Relaxed structures: Co4SiGe

In Co4SiGe, every Co atom was replaced by Ni or Pd. Each began in the structure of Co4SiGe, and the atoms and the lattice relaxed within its symmetry.

Co4SiGe (P-6m2), unstable to distortion according to a learned potential, relaxed in PBEsol (VASP):
{"group": "P-6m2", "cell": {"a": 3.898, "c": 4.883}, "sites": [["Co", "1b", 0, 0, 0.5], ["Co", "1e", "2/3", "1/3", 0], ["Co", "2h", "1/3", "2/3", 0.2456], ["Ge", "1f", "2/3", "1/3", 0.5], ["Si", "1a", 0, 0, 0]]}

Co4SiGe (P-6m2), unstable to distortion according to a learned potential, relaxed in RPBE (our DFT code):
{"group": "P-6m2", "cell": {"a": 3.971, "c": 4.995}, "sites": [["Co", "1b", 0, 0, 0.5], ["Co", "1e", "2/3", "1/3", 0], ["Co", "2h", "1/3", "2/3", 0.245], ["Ge", "1f", "2/3", "1/3", 0.5], ["Si", "1a", 0, 0, 0]]}

Ni4SiGe (P-6m2), unstable to distortion according to a learned potential, relaxed in PBEsol (VASP):
{"group": "P-6m2", "cell": {"a": 3.923, "c": 4.968}, "sites": [["Ge", "1f", "2/3", "1/3", 0.5], ["Ni", "1b", 0, 0, 0.5], ["Ni", "1e", "2/3", "1/3", 0], ["Ni", "2h", "1/3", "2/3", 0.2457], ["Si", "1a", 0, 0, 0]]}

Ni4SiGe (P-6m2), unstable to distortion according to a learned potential, relaxed in RPBE (our DFT code):
{"group": "P-6m2", "cell": {"a": 4.0, "c": 5.095}, "sites": [["Ge", "1f", "2/3", "1/3", 0.5], ["Ni", "1b", 0, 0, 0.5], ["Ni", "1e", "2/3", "1/3", 0], ["Ni", "2h", "1/3", "2/3", 0.2451], ["Si", "1a", 0, 0, 0]]}

Pd4SiGe (P-6m2), unstable to distortion according to a learned potential, relaxed in RPBE (our DFT code):
{"group": "P-6m2", "cell": {"a": 4.278, "c": 5.769}, "sites": [["Ge", "1f", "2/3", "1/3", 0.5], ["Pd", "1b", 0, 0, 0.5], ["Pd", "1e", "2/3", "1/3", 0], ["Pd", "2h", "1/3", "2/3", 0.2458], ["Si", "1a", 0, 0, 0]]}

Pd4SiGe (P-6m2), held on the lattice of Co4SiGe, relaxed in PBEsol (VASP):
{"group": "P-6m2", "cell": {"a": 3.898, "c": 4.883}, "sites": [["Ge", "1f", "2/3", "1/3", 0.5], ["Pd", "1b", 0, 0, 0.5], ["Pd", "1e", "2/3", "1/3", 0], ["Pd", "2h", "1/3", "2/3", 0.2481], ["Si", "1a", 0, 0, 0]]}

Pd4SiGe (P-6m2), held on the lattice of Co4SiGe, relaxed in RPBE (our DFT code):
{"group": "P-6m2", "cell": {"a": 3.971, "c": 4.995}, "sites": [["Ge", "1f", "2/3", "1/3", 0.5], ["Pd", "1b", 0, 0, 0.5], ["Pd", "1e", "2/3", "1/3", 0], ["Pd", "2h", "1/3", "2/3", 0.248], ["Si", "1a", 0, 0, 0]]}

Pd4SiGe (P-6m2), held on the lattice of Co4SiGe, relaxed in r2SCAN (our DFT code):
{"group": "P-6m2", "cell": {"a": 3.903, "c": 4.891}, "sites": [["Ge", "1f", "2/3", "1/3", 0.5], ["Pd", "1b", 0, 0, 0.5], ["Pd", "1e", "2/3", "1/3", 0], ["Pd", "2h", "1/3", "2/3", 0.2482], ["Si", "1a", 0, 0, 0]]}
